Relaxed structures: ScGeSbTe4

In ScGeSbTe4, one Te atom in 16 (next to 3 Sc) was replaced by P, As or Bi. All runs used one cell of 28 atoms, in which the atoms and the lattice relaxed.

P substituting for Te (next to 3 Sc) in ScGeSbTe4 (R3m), 1 in 16, relaxed in rev-vdW-DF2 (VASP):
{"group": "R3m", "cell": {"a": 8.313, "c": 41.089}, "sites": [["Ge", "3a", 0, 0, 0.0705], ["Ge", "9b", 0.1698, 0.3397, 0.4069], ["P", "3a", 0, 0, 0.7968], ["Sb", "3a", 0, 0, 0.9282], ["Sb", "9b", 0.0059, 0.503, 0.9259], ["Sc", "3a", 0, 0, 0.4979], ["Sc", "9b", 0.027, 0.5135, 0.4953], ["Te", "3a", 0, 0, 0.204], ["Te", "3a", 0, 0, 0.3712], ["Te", "3a", 0, 0, 0.634], ["Te", "9b", 0.0001, 0.5, 0.7922], ["Te", "9b", 0.0007, 0.5004, 0.207], ["Te", "9b", 0.0023, 0.5012, 0.3689], ["Te", "9b", 0.168, 0.3361, 0.9695]]}

As substituting for Te (next to 3 Sc) in ScGeSbTe4 (R3m), 1 in 16, relaxed in rev-vdW-DF2 (VASP):
{"group": "R3m", "cell": {"a": 8.323, "c": 41.053}, "sites": [["As", "3a", 0, 0, 0.7943], ["Ge", "3a", 0, 0, 0.0706], ["Ge", "9b", 0.1706, 0.3412, 0.4066], ["Sb", "3a", 0, 0, 0.9285], ["Sb", "9b", 0.0046, 0.5023, 0.9263], ["Sc", "3a", 0, 0, 0.498], ["Sc", "9b", 0.0202, 0.5101, 0.4958], ["Te", "3a", 0, 0, 0.2045], ["Te", "3a", 0, 0, 0.3708], ["Te", "3a", 0, 0, 0.6345], ["Te", "9b", 0.0002, 0.5001, 0.2069], ["Te", "9b", 0.002, 0.501, 0.3687], ["Te", "9b", 0.1669, 0.3338, 0.1254], ["Te", "9b", 0.1681, 0.3363, 0.9698]]}

Bi substituting for Te (next to 3 Sc) in ScGeSbTe4 (R3m), 1 in 16, relaxed in rev-vdW-DF2 (VASP):
{"group": "R3m", "cell": {"a": 8.352, "c": 41.307}, "sites": [["Bi", "3a", 0, 0, 0.2106], ["Ge", "3a", 0, 0, 0.9293], ["Ge", "9b", 0.0063, 0.5032, 0.9285], ["Sb", "3a", 0, 0, 0.0714], ["Sb", "9b", 0.0004, 0.5002, 0.0725], ["Sc", "3a", 0, 0, 0.5018], ["Sc", "9b", 0.0003, 0.5002, 0.5019], ["Te", "3a", 0, 0, 0.3639], ["Te", "3a", 0, 0, 0.632], ["Te", "3a", 0, 0, 0.793], ["Te", "9b", 0.0007, 0.5003, 0.7932], ["Te", "9b", 0.0011, 0.5006, 0.2077], ["Te", "9b", 0.0024, 0.5012, 0.3635], ["Te", "9b", 0.1667, 0.3335, 0.9652]]}
